Relaxed structures: Ga2PAs

In Ga2PAs, a fraction x of the Ga atoms was replaced by Al. Every composition used one cell of 16 atoms with 8 of these sites, and the atoms and the lattice relaxed.

Ga2PAs (P21/m), relaxed in HSE06:
{"group": "P2_1/m", "cell": {"a": 6.822, "b": 3.934, "c": 6.91, "beta": 109.22}, "sites": [["As", "2e", 0.1901, 0.75, 0.8227], ["Ga", "2e", 0.1954, 0.25, 0.3096], ["Ga", "2e", 0.3218, 0.25, 0.6893], ["P", "2e", 0.3091, 0.75, 0.1784]]}

Ga2PAs (P21/m), relaxed in PBEsol:
{"group": "P2_1/m", "cell": {"a": 6.785, "b": 3.913, "c": 6.875, "beta": 109.22}, "sites": [["As", "2e", 0.1891, 0.75, 0.8199], ["Ga", "2e", 0.1964, 0.25, 0.3102], ["Ga", "2e", 0.3223, 0.25, 0.6882], ["P", "2e", 0.309, 0.75, 0.179]]}

Ga2PAs (P21/m), relaxed in r2SCAN+D4:
{"group": "P2_1/m", "cell": {"a": 6.772, "b": 3.905, "c": 6.862, "beta": 109.22}, "sites": [["As", "2e", 0.1895, 0.75, 0.8205], ["Ga", "2e", 0.1958, 0.25, 0.3102], ["Ga", "2e", 0.3219, 0.25, 0.688], ["P", "2e", 0.3091, 0.75, 0.1789]]}

AlGa3P2As2 (P-1), relaxed in HSE06:
{"group": "P-1", "cell": {"a": 7.875, "b": 7.878, "c": 7.976, "alpha": 60.44, "beta": 60.42, "gamma": 60.02}, "sites": [["Al", "2i", 0.1783, 0.1925, 0.7004], ["As", "2i", 0.1917, 0.1909, 0.178], ["As", "2i", 0.3107, 0.8085, 0.8224], ["Ga", "2i", 0.1911, 0.6787, 0.689], ["Ga", "2i", 0.3064, 0.3209, 0.3162], ["Ga", "2i", 0.3173, 0.8052, 0.3096], ["P", "2i", 0.1926, 0.6902, 0.1768], ["P", "2i", 0.3099, 0.3091, 0.8232]]}

AlGa3P2As2 (P-1), relaxed in PBEsol:
{"group": "P-1", "cell": {"a": 7.84, "b": 7.842, "c": 7.943, "alpha": 89.99, "beta": 60.43, "gamma": 60.01}, "sites": [["Al", "2i", 0.1222, 0.8065, 0.6997], ["As", "2i", 0.1318, 0.8089, 0.1803], ["As", "2i", 0.3713, 0.1901, 0.8198], ["Ga", "2i", 0.1204, 0.3214, 0.688], ["Ga", "2i", 0.3724, 0.1956, 0.3104], ["Ga", "2i", 0.3775, 0.6784, 0.317], ["P", "2i", 0.133, 0.3097, 0.1778], ["P", "2i", 0.3704, 0.6899, 0.8228]]}

AlGa3P2As2 (P-1), relaxed in r2SCAN:
{"group": "P-1", "cell": {"a": 7.858, "b": 7.861, "c": 7.958, "alpha": 90.0, "beta": 119.59, "gamma": 119.99}, "sites": [["Al", "2i", 0.1214, 0.1925, 0.2999], ["As", "2i", 0.1325, 0.1915, 0.821], ["As", "2i", 0.3707, 0.8095, 0.1794], ["Ga", "2i", 0.1205, 0.679, 0.3119], ["Ga", "2i", 0.3725, 0.8047, 0.6897], ["Ga", "2i", 0.3768, 0.3206, 0.6828], ["P", "2i", 0.1327, 0.6903, 0.8222], ["P", "2i", 0.3705, 0.3105, 0.1777]]}

AlGa3P2As2 (P-1), relaxed in r2SCAN+D4:
{"group": "P-1", "cell": {"a": 7.826, "b": 7.828, "c": 7.927, "alpha": 60.44, "beta": 60.42, "gamma": 60.01}, "sites": [["Al", "2i", 0.1785, 0.1927, 0.6999], ["As", "2i", 0.1912, 0.1904, 0.1797], ["As", "2i", 0.3117, 0.8086, 0.8207], ["Ga", "2i", 0.1915, 0.679, 0.6879], ["Ga", "2i", 0.3059, 0.3207, 0.3174], ["Ga", "2i", 0.3171, 0.8047, 0.3104], ["P", "2i", 0.1928, 0.6895, 0.1777], ["P", "2i", 0.3106, 0.3097, 0.8223]]}

Al5Ga3P4As4 (Cm), relaxed in PBEsol:
{"group": "Cm", "cell": {"a": 13.605, "b": 7.854, "c": 8.0, "beta": 124.56}, "sites": [["Al", "2a", 0.1911, 0.5, 0.3075], ["Al", "2a", 0.3213, 0.5, 0.6982], ["Al", "2a", 0.3218, 0, 0.7013], ["Al", "4b", 0.4292, 0.2499, 0.3022], ["As", "2a", 0.1891, 0, 0.8209], ["As", "2a", 0.1892, 0.5, 0.8187], ["As", "4b", 0.0606, 0.249, 0.1802], ["Ga", "2a", 0.1945, 0, 0.3193], ["Ga", "4b", 0.0564, 0.25, 0.6842], ["P", "2a", 0.3076, 0, 0.1766], ["P", "2a", 0.3083, 0.5, 0.1741], ["P", "4b", 0.4425, 0.2505, 0.825]]}

Al5Ga3P4As4 (Cm), relaxed in r2SCAN+D4:
{"group": "Cm", "cell": {"a": 13.588, "b": 7.844, "c": 7.986, "beta": 124.58}, "sites": [["Al", "2a", 0.1904, 0.5, 0.3073], ["Al", "2a", 0.3209, 0.5, 0.6983], ["Al", "2a", 0.3216, 0, 0.7015], ["Al", "4b", 0.4295, 0.2499, 0.3019], ["As", "2a", 0.1895, 0, 0.8218], ["As", "2a", 0.1897, 0.5, 0.82], ["As", "4b", 0.0602, 0.249, 0.1793], ["Ga", "2a", 0.1942, 0, 0.3195], ["Ga", "4b", 0.0567, 0.2501, 0.6839], ["P", "2a", 0.3079, 0, 0.1773], ["P", "2a", 0.3085, 0.5, 0.1753], ["P", "4b", 0.4423, 0.2506, 0.8243]]}

Al3GaP2As2 (P-1), relaxed in HSE06:
{"group": "P-1", "cell": {"a": 7.88, "b": 7.884, "c": 8.037, "alpha": 60.66, "beta": 60.65, "gamma": 60.02}, "sites": [["Al", "2i", 0.0598, 0.3246, 0.3057], ["Al", "2i", 0.0704, 0.806, 0.3035], ["Al", "2i", 0.429, 0.1923, 0.7001], ["As", "2i", 0.0597, 0.8097, 0.8221], ["As", "2i", 0.4414, 0.1922, 0.1764], ["Ga", "2i", 0.4433, 0.6798, 0.6832], ["P", "2i", 0.0577, 0.3073, 0.8262], ["P", "2i", 0.4415, 0.6902, 0.1756]]}

Al3GaP2As2 (P-1), relaxed in PBEsol:
{"group": "P-1", "cell": {"a": 7.857, "b": 7.859, "c": 8.019, "alpha": 60.69, "beta": 60.67, "gamma": 60.01}, "sites": [["Al", "2i", 0.0591, 0.3258, 0.3061], ["Al", "2i", 0.0709, 0.8049, 0.3035], ["Al", "2i", 0.4289, 0.1931, 0.6995], ["As", "2i", 0.0612, 0.8108, 0.8188], ["As", "2i", 0.4408, 0.1918, 0.1787], ["Ga", "2i", 0.4443, 0.6793, 0.6822], ["P", "2i", 0.0578, 0.3065, 0.827], ["P", "2i", 0.4418, 0.6895, 0.1758]]}

Al3GaP2As2 (P-1), relaxed in r2SCAN:
{"group": "P-1", "cell": {"a": 7.878, "b": 7.88, "c": 8.031, "alpha": 60.65, "beta": 60.64, "gamma": 60.02}, "sites": [["Al", "2i", 0.0599, 0.3244, 0.3056], ["Al", "2i", 0.0703, 0.8062, 0.3033], ["Al", "2i", 0.4291, 0.1922, 0.6999], ["As", "2i", 0.0605, 0.81, 0.8208], ["As", "2i", 0.4411, 0.1922, 0.1774], ["Ga", "2i", 0.4436, 0.6802, 0.6822], ["P", "2i", 0.058, 0.3077, 0.8252], ["P", "2i", 0.4413, 0.6893, 0.1767]]}

Al3GaP2As2 (P-1), relaxed in r2SCAN+D4:
{"group": "P-1", "cell": {"a": 7.848, "b": 7.851, "c": 8.004, "alpha": 60.66, "beta": 60.65, "gamma": 60.01}, "sites": [["Al", "2i", 0.0598, 0.3245, 0.3058], ["Al", "2i", 0.0704, 0.806, 0.3034], ["Al", "2i", 0.4291, 0.1923, 0.6997], ["As", "2i", 0.0606, 0.8101, 0.8204], ["As", "2i", 0.4411, 0.1921, 0.1778], ["Ga", "2i", 0.4438, 0.6802, 0.682], ["P", "2i", 0.0579, 0.3075, 0.8255], ["P", "2i", 0.4414, 0.6893, 0.1766]]}

Al2PAs (P21/m), relaxed in HSE06:
{"group": "P2_1/m", "cell": {"a": 6.83, "b": 3.94, "c": 7.045, "beta": 108.85}, "sites": [["Al", "2e", 0.1943, 0.25, 0.3036], ["Al", "2e", 0.3246, 0.25, 0.6939], ["As", "2e", 0.1904, 0.75, 0.8237], ["P", "2e", 0.3071, 0.75, 0.1739]]}

Al2PAs (P21/m), relaxed in PBEsol:
{"group": "P2_1/m", "cell": {"a": 6.814, "b": 3.931, "c": 7.04, "beta": 108.82}, "sites": [["Al", "2e", 0.1954, 0.25, 0.3036], ["Al", "2e", 0.3255, 0.25, 0.6933], ["As", "2e", 0.1892, 0.75, 0.8208], ["P", "2e", 0.3065, 0.75, 0.1731]]}

Al2PAs (P21/m), relaxed in r2SCAN+D4:
{"group": "P2_1/m", "cell": {"a": 6.81, "b": 3.929, "c": 7.025, "beta": 108.85}, "sites": [["Al", "2e", 0.1941, 0.25, 0.3036], ["Al", "2e", 0.3242, 0.25, 0.6938], ["As", "2e", 0.1899, 0.75, 0.8224], ["P", "2e", 0.3075, 0.75, 0.1748]]}
